Relaxed structures: SrO

In SrO, every Sr atom was replaced by Be or Pb. Each began in the structure of SrO, and the atoms and the lattice relaxed within its symmetry.

SrO (Fm-3m), relaxed in PBEsol+D3(BJ) (GPAW):
{"group": "Fm-3m", "cell": {"a": 5.087}, "sites": [["O", "4b", 0, 0, 0.5], ["Sr", "4a", 0, 0, 0]]}

SrO (Fm-3m), relaxed in HSE06 (our DFT code):
{"group": "Fm-3m", "cell": {"a": 5.153}, "sites": [["O", "4b", 0, 0, 0.5], ["Sr", "4a", 0, 0, 0]]}

SrO (Fm-3m), relaxed in HISS+SOC (our DFT code):
{"group": "Fm-3m", "cell": {"a": 5.136}, "sites": [["O", "4b", 0, 0, 0.5], ["Sr", "4a", 0, 0, 0]]}

BeO (Fm-3m), unstable to distortion according to a learned potential, relaxed in PBEsol+D3(BJ) (GPAW):
{"group": "Fm-3m", "cell": {"a": 3.616}, "sites": [["Be", "4a", 0, 0, 0], ["O", "4b", 0, 0, 0.5]]}

BeO (Fm-3m), unstable to distortion according to a learned potential, relaxed in HISS+SOC (our DFT code):
{"group": "Fm-3m", "cell": {"a": 3.598}, "sites": [["Be", "4a", 0, 0, 0], ["O", "4b", 0, 0, 0.5]]}

PbO (Fm-3m), unstable to distortion according to a learned potential, relaxed in PBEsol (our DFT code):
{"group": "Fm-3m", "cell": {"a": 5.178}, "sites": [["O", "4b", 0, 0, 0.5], ["Pb", "4a", 0, 0, 0]]}

PbO (Fm-3m), unstable to distortion according to a learned potential, relaxed in PBEsol+D3(BJ) (GPAW):
{"group": "Fm-3m", "cell": {"a": 5.125}, "sites": [["O", "4b", 0, 0, 0.5], ["Pb", "4a", 0, 0, 0]]}

PbO (Fm-3m), unstable to distortion according to a learned potential, relaxed in HISS+SOC (our DFT code):
{"group": "Fm-3m", "cell": {"a": 5.175}, "sites": [["O", "4b", 0, 0, 0.5], ["Pb", "4a", 0, 0, 0]]}

PbO (Fm-3m), unstable to distortion according to a learned potential, relaxed in LDA (SIESTA):
{"group": "Fm-3m", "cell": {"a": 5.151}, "sites": [["O", "4b", 0, 0, 0.5], ["Pb", "4a", 0, 0, 0]]}
